Crystal record: Ba2CaSnSe3S (Pm)

This crystal was built from Ba2CaSnSe4 (P2/m) by replacing 25% of the Se by S in an ordered pattern.

We optimised the atoms and lattice with plane-wave r2SCAN in our DFT code, keeping the symmetry. We then ran the hybrid HSE06 (our DFT code) on the result. For comparison we relaxed it with PBEsol (our DFT code).

Computing times, on virtual CPUs of a shared Intel Xeon server
Method | k-points | One run
r2SCAN (our DFT code) | 4×6×4 | 3.6 min on 2 CPUs
PBEsol (our DFT code) | 4×6×4 | 4.4 min on 1 CPU
TPSS (VASP) | 4×6×4 | not given
HSE06 (our DFT code) | 2×3×2 | 3.3 min on 1 CPU
One run is the wall time to compute the 8-atom cell from scratch, at fixed geometry with those k-points, plus any analysis of its bands, orbitals and charges, which differs between methods.

The formation energy's elemental references include the S8 molecule.

Band gap (eV): r2SCAN gives 1.83, HSE06 gives 2.22, PBEsol gives 1.34
Formation energy (eV/atom): r2SCAN gives −1.842, PBEsol gives −1.636
Volume per atom (Å³): r2SCAN gives 30.95, PBEsol gives 29.68
Mean static permittivity: PBEsol gives 22.8
Mean electronic permittivity: r2SCAN gives 6.39, PBEsol gives 7.39

In r2SCAN the gap is indirect; the valence edge is mainly Se p and Sn s; the conduction edge is mainly Ba d and Ca d.

At 0 K, r2SCAN finds no imaginary vibration at the zone centre, though the machine-learned potential PET-MAD-S 1.6 finds it unstable, with imaginary vibration in a supercell of 16 atoms (down to 31i cm⁻¹).

data_Ba2CaSnSe3S
_symmetry_space_group_name_H-M 'Pm'
_symmetry_Int_Tables_number 6
_cell_length_a 7.654
_cell_length_b 4.423
_cell_length_c 7.758
_cell_angle_alpha 90
_cell_angle_beta 109.45
_cell_angle_gamma 90
loop_
_atom_site_label
_atom_site_fract_x
_atom_site_fract_y
_atom_site_fract_z
Ca1 0.4892 0.5 0.9908
S1 0.2685 0 0.7734
Se1 0.7252 0 0.2455
Se2 0.2712 0.5 0.2481
Se3 0.7248 0.5 0.7417
Sn1 0.5057 0 0.4897
Ba1 0.9979 0 0.9979
Ba2 0.0176 0.5 0.5129